Relaxed structures: Te

A uniaxial stress strained pure Te along [1-100]. Positive strain is tensile. The atoms and the rest of the lattice relaxed, so that the only stress is the imposed one.

Te (P3121), relaxed in PBEsol (GPAW):
{"group": "P3_121", "cell": {"a": 4.297, "c": 5.95}, "sites": [["Te", "3a", 0, 0.2849, "2/3"]]}

Te (P3121), -1.2% uniaxial strain along [1-100], relaxed in PBEsol (GPAW):
{"group": "C2", "cell": {"a": 7.353, "b": 4.31, "c": 5.971, "beta": 90.36}, "sites": [["Te", "2a", 0, 0.7153, 0], ["Te", "4c", 0.1434, 0.1424, 0.3334]]}

Te (P3121), -1.2% uniaxial strain along [1-100], relaxed in PBE (VASP):
{"group": "C2", "cell": {"a": 7.718, "b": 4.524, "c": 5.978, "beta": 90.32}, "sites": [["Te", "2a", 0, 0.7312, 0], ["Te", "4c", 0.1358, 0.1344, 0.3335]]}

Te (P3121), -1.2% uniaxial strain along [1-100], relaxed in LDA (CP2K):
{"group": "C2", "cell": {"a": 7.417, "b": 4.349, "c": 5.943, "beta": 90.38}, "sites": [["Te", "2a", 0, 0.7122, 0], ["Te", "4c", 0.145, 0.1439, 0.3335]]}

Te (P3121), +1.2% uniaxial strain along [1-100], relaxed in PBEsol (GPAW):
{"group": "C2", "cell": {"a": 7.532, "b": 4.286, "c": 5.928, "beta": 90.35}, "sites": [["Te", "2a", 0, 0.285, 0], ["Te", "4c", 0.1415, 0.8575, 0.6667]]}

Te (P3121), +1.2% uniaxial strain along [1-100], relaxed in PBE (VASP):
{"group": "C2", "cell": {"a": 7.905, "b": 4.499, "c": 5.943, "beta": 90.28}, "sites": [["Te", "2a", 0, 0.2694, 0], ["Te", "4c", 0.1333, 0.8653, 0.6668]]}

Te (P3121), +1.2% uniaxial strain along [1-100], relaxed in LDA (CP2K):
{"group": "C2", "cell": {"a": 7.597, "b": 4.321, "c": 5.901, "beta": 90.36}, "sites": [["Te", "2a", 0, 0.2885, 0], ["Te", "4c", 0.1431, 0.8558, 0.6668]]}

Te (P3121), +2.4% uniaxial strain along [1-100], relaxed in PBEsol (GPAW):
{"group": "C2", "cell": {"a": 7.621, "b": 4.276, "c": 5.907, "beta": 90.66}, "sites": [["Te", "2a", 0, 0.2853, 0], ["Te", "4c", 0.1405, 0.8574, 0.6669]]}

Te (P3121), +2.4% uniaxial strain along [1-100], relaxed in PBE (VASP):
{"group": "C2", "cell": {"a": 7.999, "b": 4.49, "c": 5.926, "beta": 90.54}, "sites": [["Te", "2a", 0, 0.2696, 0], ["Te", "4c", 0.132, 0.8652, 0.6669]]}

Te (P3121), +2.4% uniaxial strain along [1-100], relaxed in r2SCAN (VASP):
{"group": "C2", "cell": {"a": 8.152, "b": 4.578, "c": 5.885, "beta": 90.53}, "sites": [["Te", "2a", 0, 0.2559, 0], ["Te", "4c", 0.1255, 0.872, 0.667]]}

Te (P3121), +2.4% uniaxial strain along [1-100], relaxed in LDA (CP2K):
{"group": "C2", "cell": {"a": 7.687, "b": 4.31, "c": 5.878, "beta": 90.7}, "sites": [["Te", "2a", 0, 0.2888, 0], ["Te", "4c", 0.142, 0.8556, 0.667]]}

Te (P3121), +2.4% uniaxial strain along [1-100], other dimensions held, relaxed in PBEsol (GPAW):
{"group": "C2", "cell": {"a": 7.621, "b": 4.297, "c": 5.951, "beta": 90.0}, "sites": [["Te", "2b", 0, 0.716, 0.5], ["Te", "4c", 0.1385, 0.142, 0.834]]}

Te (P3121), +2.4% uniaxial strain along [1-100], other dimensions held, relaxed in PBE (VASP):
{"group": "C2", "cell": {"a": 7.999, "b": 4.51, "c": 5.96, "beta": 90.0}, "sites": [["Te", "2b", 0, 0.7318, 0.5], ["Te", "4c", 0.1306, 0.1341, 0.8339]]}

Te (P3121), +2.4% uniaxial strain along [1-100], other dimensions held, relaxed in LDA (CP2K):
{"group": "C2", "cell": {"a": 7.687, "b": 4.334, "c": 5.922, "beta": 90.0}, "sites": [["Te", "2b", 0, 0.7127, 0.5], ["Te", "4c", 0.1401, 0.1437, 0.8339]]}
